Relaxed structures: Al3As2Sb

In Al3As2Sb, one Al atom in 12 (next to 4 As) was replaced by Be, Si or Sn. All runs used one cell of 24 atoms, in which the atoms and the lattice relaxed.

Al3As2Sb (Pmn21), relaxed in r2SCAN+D3(BJ) (our DFT code):
{"group": "Pmn2_1", "cell": {"a": 4.113, "b": 12.383, "c": 5.79}, "sites": [["Al", "2a", 0, 0.2645, 0.9884], ["Al", "2a", 0, 0.5799, 0.99], ["Al", "2a", 0, 0.9034, 0.0239], ["As", "2a", 0, 0.4215, 0.2483], ["As", "2a", 0, 0.7366, 0.2509], ["Sb", "2a", 0, 0.0894, 0.2486]]}

Be substituting for Al (next to 4 As) in Al3As2Sb (Pmn21), 1 in 12, relaxed in r2SCAN (our DFT code):
24
Lattice="-4.0346 -0.0002 -5.8389 4.0346 -0.0002 -5.8389 0 -12.3986 -0.0005" pbc="T T T"
Al 0 -9.025 -11.633
Be 0 -5.221 -11.622
Al -2.047 -7.115 -8.697
Al 2.047 -7.115 -8.697
Al -2.048 -3.375 -8.686
Al 2.048 -3.375 -8.686
Sb 0 -11.286 -7.264
As 0 -7.15 -7.289
As 0 -3.298 -7.303
Al 0 -1.23 -6.032
Al 0 -9.071 -5.776
Al 0 -5.217 -5.727
As -2.018 -9.097 -4.367
As 2.018 -9.097 -4.367
As -2.121 -5.229 -4.443
As 2.121 -5.229 -4.443
Sb -2.021 -1.135 -4.328
Sb 2.021 -1.135 -4.328
Al -2.009 -11.183 -3.113
Al 2.009 -11.183 -3.113
Sb 0 -11.29 -1.402
As 0 -7.038 -1.383
As 0 -3.412 -1.388
Al 0 -1.282 -0.215

Be substituting for Al (next to 4 As) in Al3As2Sb (Pmn21), 1 in 12, relaxed in PBEsol (our DFT code):
24
Lattice="-4.0197 -0.0001 -5.8249 4.0197 -0.0001 -5.8249 0 -12.3782 -0.0003" pbc="T T T"
Al 0 -9.005 -11.61
Be 0 -5.213 -11.59
Al -2.042 -7.094 -8.676
Al 2.042 -7.094 -8.676
Al -2.044 -3.376 -8.667
Al 2.044 -3.376 -8.667
As 0 -7.133 -7.274
As 0 -3.3 -7.287
Sb 0 -11.268 -7.241
Al 0 -1.231 -6.019
Al 0 -9.055 -5.765
Al 0 -5.21 -5.707
As -2.011 -9.073 -4.354
As 2.011 -9.073 -4.354
As -2.129 -5.221 -4.446
As 2.129 -5.221 -4.446
Sb -2.014 -1.137 -4.311
Sb 2.014 -1.137 -4.311
Al -2 -11.165 -3.109
Al 2 -11.165 -3.109
Sb 0 -11.273 -1.39
As 0 -7.005 -1.371
As 0 -3.43 -1.374
Al 0 -1.287 -0.219

Be substituting for Al (next to 4 As) in Al3As2Sb (Pmn21), 1 in 12, relaxed in r2SCAN+D3(BJ) (our DFT code):
24
Lattice="-4.0128 -0.0001 -5.8115 4.0128 -0.0001 -5.8115 0 -12.342 -0.0003" pbc="T T T"
Al 0 -8.982 -11.579
Be 0 -5.198 -11.567
Al -2.036 -7.08 -8.656
Al 2.036 -7.08 -8.656
Al -2.038 -3.362 -8.646
Al 2.038 -3.362 -8.646
As 0 -7.116 -7.256
As 0 -3.285 -7.269
Sb 0 -11.234 -7.226
Al 0 -1.226 -6.005
Al 0 -9.028 -5.749
Al 0 -5.194 -5.699
As -2.113 -5.205 -4.426
As 2.113 -5.205 -4.426
As -2.007 -9.052 -4.346
As 2.007 -9.052 -4.346
Sb -2.01 -1.131 -4.305
Sb 2.01 -1.131 -4.305
Al -1.997 -11.132 -3.1
Al 1.997 -11.132 -3.1
Sb 0 -11.238 -1.391
As 0 -7.002 -1.376
As 0 -3.402 -1.38
Al 0 -1.278 -0.216

Be substituting for Al (next to 4 As) in Al3As2Sb (Pmn21), 1 in 12, relaxed in HSE06 (our DFT code):
24
Lattice="-4.0635 0.0002 -5.796 4.0635 0.0002 -5.796 0 -12.3985 0.0003" pbc="T T T"
Al 0 -9.035 -11.549
Be 0 -5.217 -11.535
Al -2.061 -7.113 -8.632
Al 2.061 -7.113 -8.632
Al -2.063 -3.364 -8.625
Al 2.063 -3.364 -8.625
As 0 -3.29 -7.252
Sb 0 -11.292 -7.214
As 0 -7.149 -7.239
Al 0 -1.223 -5.972
Al 0 -9.081 -5.735
Al 0 -5.214 -5.681
As -2.14 -5.226 -4.422
As 2.14 -5.226 -4.422
As -2.032 -9.103 -4.334
As 2.032 -9.103 -4.334
Sb -2.035 -1.131 -4.303
Sb 2.035 -1.131 -4.303
Al -2.024 -11.193 -3.077
Al 2.024 -11.193 -3.077
Sb 0 -11.297 -1.395
As 0 -7.032 -1.373
As 0 -3.41 -1.377
Al 0 -1.275 -0.198

Si substituting for Al (next to 4 As) in Al3As2Sb (Pmn21), 1 in 12, relaxed in r2SCAN (our DFT code):
24
Lattice="-4.1689 0.0026 -5.767 4.1689 0.0026 -5.767 0 -12.4008 0.0055" pbc="T T T"
Si 0 -5.197 -11.457
Al 0 -9.094 -11.411
Al -2.082 -7.164 -8.592
Al 2.082 -7.164 -8.592
Al -2.081 -3.301 -8.586
Al 2.081 -3.301 -8.586
Sb 0 -11.289 -7.208
As 0 -7.172 -7.225
As 0 -3.268 -7.243
Al 0 -1.201 -5.916
Al 0 -9.113 -5.7
Al 0 -5.212 -5.738
As -2.064 -5.228 -4.372
As 2.064 -5.228 -4.372
As -2.064 -9.128 -4.314
As 2.064 -9.128 -4.314
Sb -2.063 -1.114 -4.309
Sb 2.063 -1.114 -4.309
Al -2.07 -11.202 -2.998
Al 2.07 -11.202 -2.998
Sb 0 -11.285 -1.394
As 0 -7.13 -1.407
As 0 -3.302 -1.44
Al 0 -1.212 -0.091

Si substituting for Al (next to 4 As) in Al3As2Sb (Pmn21), 1 in 12, relaxed in PBEsol (our DFT code):
24
Lattice="-4.1701 0.0031 -5.7388 4.1701 0.0031 -5.7388 0 -12.3745 0.0067" pbc="T T T"
Si 0 -5.185 -11.401
Al 0 -9.068 -11.345
Al -2.081 -7.14 -8.545
Al 2.081 -7.14 -8.545
Al -2.077 -3.3 -8.543
Al 2.077 -3.3 -8.543
Sb 0 -11.265 -7.172
As 0 -7.159 -7.195
As 0 -3.263 -7.211
Al 0 -1.199 -5.89
Al 0 -9.093 -5.669
Al 0 -5.203 -5.711
As -2.08 -5.217 -4.369
As 2.08 -5.217 -4.369
As -2.061 -9.103 -4.291
As 2.061 -9.103 -4.291
Sb -2.059 -1.113 -4.282
Sb 2.059 -1.113 -4.282
Al -2.066 -11.175 -2.979
Al 2.066 -11.175 -2.979
Sb 0 -11.262 -1.375
As 0 -7.107 -1.404
As 0 -3.307 -1.437
Al 0 -1.218 -0.084

Si substituting for Al (next to 4 As) in Al3As2Sb (Pmn21), 1 in 12, relaxed in r2SCAN+D3(BJ) (our DFT code):
24
Lattice="-4.1501 0.0031 -5.7335 4.1501 0.0031 -5.7335 0 -12.3455 0.0066" pbc="T T T"
Si 0 -5.171 -11.389
Al 0 -9.05 -11.341
Al -2.073 -7.129 -8.539
Al 2.073 -7.129 -8.539
Al -2.071 -3.288 -8.536
Al 2.071 -3.288 -8.536
Sb 0 -11.239 -7.164
As 0 -7.141 -7.185
As 0 -3.257 -7.202
Al 0 -1.198 -5.885
Al 0 -9.071 -5.666
Al 0 -5.191 -5.704
As -2.057 -5.205 -4.35
As 2.057 -5.205 -4.35
As -2.054 -9.084 -4.288
As 2.054 -9.084 -4.288
Sb -2.053 -1.11 -4.281
Sb 2.053 -1.11 -4.281
Al -2.06 -11.15 -2.981
Al 2.06 -11.15 -2.981
Sb 0 -11.234 -1.381
As 0 -7.095 -1.398
As 0 -3.29 -1.433
Al 0 -1.208 -0.092

Si substituting for Al (next to 4 As) in Al3As2Sb (Pmn21), 1 in 12, relaxed in HSE06 (VASP):
24
Lattice="-4.162 0.0016 -5.7675 4.162 0.0016 -5.7675 0 -12.3946 0.0033" pbc="T T T"
Al 0 -9.098 -11.416
Si 0 -5.199 -11.447
Al -2.084 -7.162 -8.597
Al 2.084 -7.162 -8.597
Al -2.083 -3.3 -8.591
Al 2.083 -3.3 -8.591
Sb 0 -11.283 -7.211
As 0 -7.167 -7.228
As 0 -3.268 -7.247
Al 0 -1.202 -5.922
Al 0 -9.107 -5.704
Al 0 -5.208 -5.741
As -2.059 -5.225 -4.375
As 2.059 -5.225 -4.375
As -2.06 -9.124 -4.316
As 2.06 -9.124 -4.316
Sb -2.055 -1.113 -4.308
Sb 2.055 -1.113 -4.308
Al -2.065 -11.197 -3.001
Al 2.065 -11.197 -3.001
Sb 0 -11.284 -1.399
As 0 -7.126 -1.402
As 0 -3.305 -1.432
Al 0 -1.211 -0.09

Sn substituting for Al (next to 4 As) in Al3As2Sb (Pmn21), 1 in 12, relaxed in r2SCAN (our DFT code):
24
Lattice="-4.1912 0.004 -5.8476 4.1912 0.004 -5.8476 0 -12.5103 0.0085" pbc="T T T"
Al 0 -9.246 -11.591
Sn 0 -5.227 -11.543
Al -2.117 -7.303 -8.702
Al 2.117 -7.303 -8.702
Al -2.112 -3.258 -8.703
Al 2.112 -3.258 -8.703
Sb 0 -11.391 -7.319
As 0 -7.246 -7.325
As 0 -3.286 -7.347
Al 0 -1.203 -6
Al 0 -9.205 -5.789
Al 0 -5.257 -5.838
As -2.089 -9.234 -4.404
As 2.089 -9.234 -4.404
Sb -2.09 -1.101 -4.404
Sb 2.09 -1.101 -4.404
As -1.882 -5.28 -4.261
As 1.882 -5.28 -4.261
Al -2.09 -11.302 -3.054
Al 2.09 -11.302 -3.054
Sb 0 -11.375 -1.468
As 0 -7.382 -1.478
As 0 -3.127 -1.522
Al 0 -1.131 -0.12

Sn substituting for Al (next to 4 As) in Al3As2Sb (Pmn21), 1 in 12, relaxed in PBEsol (our DFT code):
24
Lattice="-4.1848 0.0027 -5.8265 4.1848 0.0027 -5.8265 0 -12.4992 0.0057" pbc="T T T"
Al 0 -9.242 -11.548
Sn 0 -5.231 -11.499
Al -2.114 -7.298 -8.67
Al 2.114 -7.298 -8.67
Al -2.109 -3.257 -8.672
Al 2.109 -3.257 -8.672
Sb 0 -11.382 -7.293
As 0 -7.242 -7.307
As 0 -3.285 -7.327
Al 0 -1.204 -5.982
Al 0 -9.197 -5.772
Al 0 -5.254 -5.828
As -2.084 -9.224 -4.392
As 2.084 -9.224 -4.392
Sb -2.083 -1.098 -4.383
Sb 2.083 -1.098 -4.383
As -1.882 -5.276 -4.253
As 1.882 -5.276 -4.253
Al -2.086 -11.29 -3.045
Al 2.086 -11.29 -3.045
Sb 0 -11.366 -1.46
As 0 -7.374 -1.472
As 0 -3.134 -1.509
Al 0 -1.131 -0.116

Sn substituting for Al (next to 4 As) in Al3As2Sb (Pmn21), 1 in 12, relaxed in r2SCAN+D3(BJ) (our DFT code):
24
Lattice="-4.1717 0.0048 -5.8176 4.1717 0.0048 -5.8176 0 -12.4422 0.0102" pbc="T T T"
Al 0 -9.19 -11.524
Sn 0 -5.195 -11.476
Al -2.108 -7.261 -8.654
Al 2.108 -7.261 -8.654
Al -2.102 -3.24 -8.658
Al 2.102 -3.24 -8.658
Sb 0 -11.328 -7.28
As 0 -7.207 -7.292
As 0 -3.269 -7.314
Al 0 -1.198 -5.974
Al 0 -9.154 -5.758
Al 0 -5.229 -5.815
As -2.077 -9.182 -4.38
As 2.077 -9.182 -4.38
Sb -2.078 -1.095 -4.38
Sb 2.078 -1.095 -4.38
As -1.869 -5.252 -4.241
As 1.869 -5.252 -4.241
Al -2.079 -11.24 -3.037
Al 2.079 -11.24 -3.037
Sb 0 -11.312 -1.455
As 0 -7.335 -1.466
As 0 -3.114 -1.513
Al 0 -1.126 -0.117

Sn substituting for Al (next to 4 As) in Al3As2Sb (Pmn21), 1 in 12, relaxed in HSE06 (VASP):
24
Lattice="-4.1782 0.0041 -5.8557 4.1782 0.0041 -5.8557 0 -12.5052 0.0087" pbc="T T T"
Al 0 -9.247 -11.611
Sn 0 -5.226 -11.571
Al -2.108 -7.302 -8.717
Al 2.108 -7.302 -8.717
Al -2.101 -3.253 -8.72
Al 2.101 -3.253 -8.72
Sb 0 -11.386 -7.324
As 0 -7.243 -7.327
As 0 -3.283 -7.349
Al 0 -1.2 -6.004
Al 0 -9.202 -5.791
Al 0 -5.254 -5.838
As -2.085 -9.232 -4.407
As 2.085 -9.232 -4.407
Sb -2.086 -1.098 -4.409
Sb 2.086 -1.098 -4.409
As -1.889 -5.277 -4.265
As 1.889 -5.277 -4.265
Al -2.086 -11.299 -3.059
Al 2.086 -11.299 -3.059
Sb 0 -11.371 -1.475
As 0 -7.38 -1.48
As 0 -3.127 -1.526
Al 0 -1.128 -0.126
